Computed properties of TiV5S6 (P-31m)

TiV5S6 was modelled from TiS (P63/mmc) by replacing 83.3% of the Ti by V in an ordered pattern.

Structure relaxed by r2SCAN in the program VASP. Also run on that structure: RPA@r2SCAN (VASP). Relaxed separately: PBEsol (GPAW) and the machine-learned potential PET-OMat-S.

Computing times, on virtual CPUs of a shared Intel Xeon server
Method | k-points | One run
r2SCAN (VASP) | 6×6×5 | not given
r2SCAN (GPAW) | 6×6×5 | 13 min on 8 CPUs
PBEsol (GPAW) | 6×6×5 | 2.4 min on 4 CPUs
RPA@r2SCAN (VASP) | n/a | not given
PET-OMat-S | n/a | under 1 s on 1 CPU
PBEsol+DMFT (w2dynamics) | 8×8×6 | not given
One run is the wall time to compute the 12-atom cell from scratch, at fixed geometry with those k-points, plus any analysis of its bands, orbitals and charges, which differs between methods. The RPA's time for a cell covers about twenty starts of its program, on the primitive cell and several k-meshes, which count as one run. DMFT's k-points and times are for primitive cells, which can have fewer atoms, and one run covers its bands and all the iterations of its loop.

A machine-learned potential finds that this structure, once disturbed, distorts and gains at least 22 meV per atom. The formation energy's elemental references include the S8 molecule. The RPA's numerical error is about 5 meV per atom in a crystal with a clear gap and 15 in one without, or at times three times that, so it doesn't resolve smaller differences. The density of states is a broadened average over interpolated bands, and can be 20% or more from the value at the Fermi level itself.

data_TiV5S6
_symmetry_space_group_name_H-M 'P-31m'
_symmetry_Int_Tables_number 162
_cell_length_a 5.54
_cell_length_b 5.54
_cell_length_c 6.109
_cell_angle_alpha 90
_cell_angle_beta 90
_cell_angle_gamma 120
loop_
_atom_site_label
_atom_site_fract_x
_atom_site_fract_y
_atom_site_fract_z
S1 0 0.3366 0.2477
V1 0.3333 0.6667 0
V2 0 0 0
V3 0.3333 0.6667 0.5
Ti1 0 0 0.5

Property | r2SCAN | PBEsol | RPA@r2SCAN | PET-OMat-S
Formation energy (eV/atom) | −1.102 | −1.132 | −1.168 | −0.967
Volume per atom (Å³) | 13.53 | 13.13 | n/a | 13.58
Bulk modulus (GPa) | n/a | n/a | n/a | 153
Density of states within 0.4 eV of E_F (states/eV per atom) | 0.77 | 0.75 | n/a | n/a

It has no band gap in r2SCAN, and the states at the Fermi level are mainly V d. VdW-DF2 in the program VASP disagrees on the volume per atom, giving 14.98 Å³. Dynamical mean-field theory (PBEsol+DMFT in w2dynamics; U = 3.7 eV and J = 0.57 eV on Ti d; U = 4.9 eV and J = 0.64 eV on V d; a static U of 3 eV on S p) describes the paramagnet at 600 K. Such results depend on U and J, and some true Mott insulators stay metals. The paramagnet is a Fermi liquid. It has a mass enhancement of 1.6 and no large unscreened d moment.

At 0 K, PET-OMat-S finds no imaginary vibration at the zone centre.